Cu2CdSiO4 (C2/m)

Cu2CdSiO4 was modelled from Cu2ZnSiO4 (C2/m; itself made from CuInO2 by substitution) by replacing Zn by Cd.

The DFT code relaxed the cell in r2SCAN, with the DFT code's soft PAW datasets, plane waves to 500 eV, Gaussian smearing of 0.02 eV. A copy was also relaxed with the hybrid HSE06, PBEsol and the machine-learned potential SevenNet-l3i5.

Computing times, on virtual CPUs of a shared AMD EPYC server
Method | k-points | One run
r2SCAN | 9×9×5 | 1.7 min on 1 CPU
PBEsol | 9×9×5 | 38 s on 1 CPU
r2SCAN (second run) | 9×9×5 | 37 s on 1 CPU
PBE0 | 5×5×3 | 57 s on 1 CPU
HSE06 | 5×5×3 | 56 s on 1 CPU
SevenNet-l3i5 | n/a | under 1 s on 1 CPU
One run is the wall time to compute the 8-atom cell from scratch, at fixed geometry with those k-points, plus any analysis of its bands, orbitals and charges, which differs between methods. Semilocal runs correct the energies, forces and stresses of PBE0 and HSE06 for a coarse k-mesh, and a single run's time leaves them out.

The HSE06 k-mesh is coarse, which can put its gap about 0.05 eV off.

data_Cu2CdSiO4
_symmetry_space_group_name_H-M 'C2/m'
_symmetry_Int_Tables_number 12
_cell_length_a 11.355
_cell_length_b 2.877
_cell_length_c 5.723
_cell_angle_alpha 90
_cell_angle_beta 96.94
_cell_angle_gamma 90
loop_
_atom_site_label
_atom_site_fract_x
_atom_site_fract_y
_atom_site_fract_z
O1 0.0853 0 0.1449
O2 0.4129 0 0.232
Si1 0 0.5 0
Cu1 0.2499 0 0.1901
Cd1 0 0 0.5

Cd has 6 O at 2.24 to 2.35 Å; Si has 6 O at 1.75 to 1.87 Å.

Property | r2SCAN | HSE06 | PBEsol | SevenNet-l3i5
Band gap (eV) | 0.97 | 2.08 | 0.70 | n/a
Formation energy (eV/atom) | −1.473 | −1.386 | −1.361 | −1.318
Volume per atom (Å³) | 11.60 | 11.65 | 11.56 | 12.11
Mean static permittivity | 10.1 | n/a | n/a | n/a
Bulk modulus (GPa) | n/a | 149 | 147 | 140
Harmonic-mean electron mass (m_e) | 0.500 | 0.492 | 0.486 | n/a
Harmonic-mean hole mass (m_e) | n/a | 1.65 | n/a | n/a

In r2SCAN the gap is indirect; the valence edge is mainly Cu d. PBE0 typically makes a semiconductor's gap 0.5 eV too wide. The hybrid PBE0 in a DFT program disagrees on the band gap, giving 2.81 eV.

At 0 K, r2SCAN finds no imaginary vibration at the zone centre.